Relaxed structures: ScZr2Zn6

In ScZr2Zn6, every Zr atom was replaced by Ti, Nb or Ta. Each began in the structure of ScZr2Zn6, and the atoms and the lattice relaxed within its symmetry.

ScZr2Zn6 (P6/mmm), relaxed in PBEsol (our DFT code):
{"group": "P6/mmm", "cell": {"a": 7.41, "c": 3.144}, "sites": [["Sc", "1a", 0, 0, 0], ["Zn", "6k", 0, 0.3334, 0.5], ["Zr", "2c", "1/3", "2/3", 0]]}

ScTi2Zn6 (P6/mmm), relaxed in TM (VASP):
{"group": "P6/mmm", "cell": {"a": 7.363, "c": 2.917}, "sites": [["Sc", "1a", 0, 0, 0], ["Ti", "2c", "1/3", "2/3", 0], ["Zn", "6k", 0, 0.3371, 0.5]]}

ScNb2Zn6 (P6/mmm), relaxed in PBEsol (our DFT code):
{"group": "P6/mmm", "cell": {"a": 7.324, "c": 2.981}, "sites": [["Nb", "2c", "1/3", "2/3", 0], ["Sc", "1a", 0, 0, 0], ["Zn", "6k", 0, 0.336, 0.5]]}

ScNb2Zn6 (P6/mmm), relaxed in TM (VASP):
{"group": "P6/mmm", "cell": {"a": 7.335, "c": 2.981}, "sites": [["Nb", "2c", "1/3", "2/3", 0], ["Sc", "1a", 0, 0, 0], ["Zn", "6k", 0, 0.3352, 0.5]]}

ScTa2Zn6 (P6/mmm), relaxed in PBEsol (our DFT code):
{"group": "P6/mmm", "cell": {"a": 7.321, "c": 2.958}, "sites": [["Sc", "1a", 0, 0, 0], ["Ta", "2c", "1/3", "2/3", 0], ["Zn", "6k", 0, 0.336, 0.5]]}

ScTa2Zn6 (P6/mmm), relaxed in TM (VASP):
{"group": "P6/mmm", "cell": {"a": 7.331, "c": 2.953}, "sites": [["Sc", "1a", 0, 0, 0], ["Ta", "2c", "1/3", "2/3", 0], ["Zn", "6k", 0, 0.3357, 0.5]]}

ScTi2Zn6 (P6/mmm), held on the lattice of ScZr2Zn6, relaxed in r2SCAN (our DFT code):
{"group": "P6/mmm", "cell": {"a": 7.439, "c": 3.2}, "sites": [["Sc", "1a", 0, 0, 0], ["Ti", "2c", "1/3", "2/3", 0], ["Zn", "6k", 0, 0.337, 0.5]]}

ScTi2Zn6 (P6/mmm), held on the lattice of ScZr2Zn6, relaxed in PBEsol (our DFT code):
{"group": "P6/mmm", "cell": {"a": 7.41, "c": 3.144}, "sites": [["Sc", "1a", 0, 0, 0], ["Ti", "2c", "1/3", "2/3", 0], ["Zn", "6k", 0, 0.337, 0.5]]}
